Relaxed structures: Ba2LaCu3O6

In Ba2LaCu3O6, one Ba atom in 4 was replaced by K, Rb or Sr. All runs used one cell of 24 atoms, in which the atoms and the lattice relaxed.

K substituting for Ba in Ba2LaCu3O6 (P4/mmm), 1 in 4, relaxed in PBEsol (VASP):
{"group": "I4mm", "cell": {"a": 5.49, "c": 23.708}, "sites": [["Ba", "2a", 0, 0, 0.0966], ["Ba", "2a", 0, 0, 0.5948], ["Ba", "2a", 0, 0, 0.9049], ["Cu", "4b", 0, 0.5, 0.1769], ["Cu", "4b", 0, 0.5, 0.3291], ["Cu", "4b", 0, 0.5, 0.4974], ["K", "2a", 0, 0, 0.4058], ["La", "2a", 0, 0, 0.2538], ["La", "2a", 0, 0, 0.7504], ["O", "4b", 0, 0.5, 0.0724], ["O", "4b", 0, 0.5, 0.4233], ["O", "8c", 0.2468, 0.2468, 0.8157], ["O", "8c", 0.249, 0.249, 0.1832]]}

Rb substituting for Ba in Ba2LaCu3O6 (P4/mmm), 1 in 4, relaxed in PBEsol (VASP):
{"group": "I4mm", "cell": {"a": 5.504, "c": 23.821}, "sites": [["Ba", "2a", 0, 0, 0.0971], ["Ba", "2a", 0, 0, 0.5955], ["Ba", "2a", 0, 0, 0.9039], ["Cu", "4b", 0, 0.5, 0.177], ["Cu", "4b", 0, 0.5, 0.3269], ["Cu", "4b", 0, 0.5, 0.4986], ["La", "2a", 0, 0, 0.2534], ["La", "2a", 0, 0, 0.7498], ["O", "4b", 0, 0.5, 0.0732], ["O", "4b", 0, 0.5, 0.4249], ["O", "8c", 0.2462, 0.2462, 0.8146], ["O", "8c", 0.2489, 0.2489, 0.183], ["Rb", "2a", 0, 0, 0.4085]]}

Sr substituting for Ba in Ba2LaCu3O6 (P4/mmm), 1 in 4, relaxed in PBEsol (VASP):
{"group": "I4mm", "cell": {"a": 5.484, "c": 23.724}, "sites": [["Ba", "2a", 0, 0, 0.0955], ["Ba", "2a", 0, 0, 0.5953], ["Ba", "2a", 0, 0, 0.9055], ["Cu", "4b", 0, 0.5, 0.1776], ["Cu", "4b", 0, 0.5, 0.3255], ["Cu", "4b", 0, 0.5, 0.4981], ["La", "2a", 0, 0, 0.2502], ["La", "2a", 0, 0, 0.7513], ["O", "4b", 0, 0.5, 0.0734], ["O", "4b", 0, 0.5, 0.4228], ["O", "8c", 0.2476, 0.2476, 0.3179], ["O", "8c", 0.2494, 0.2494, 0.6845], ["Sr", "2a", 0, 0, 0.3978]]}
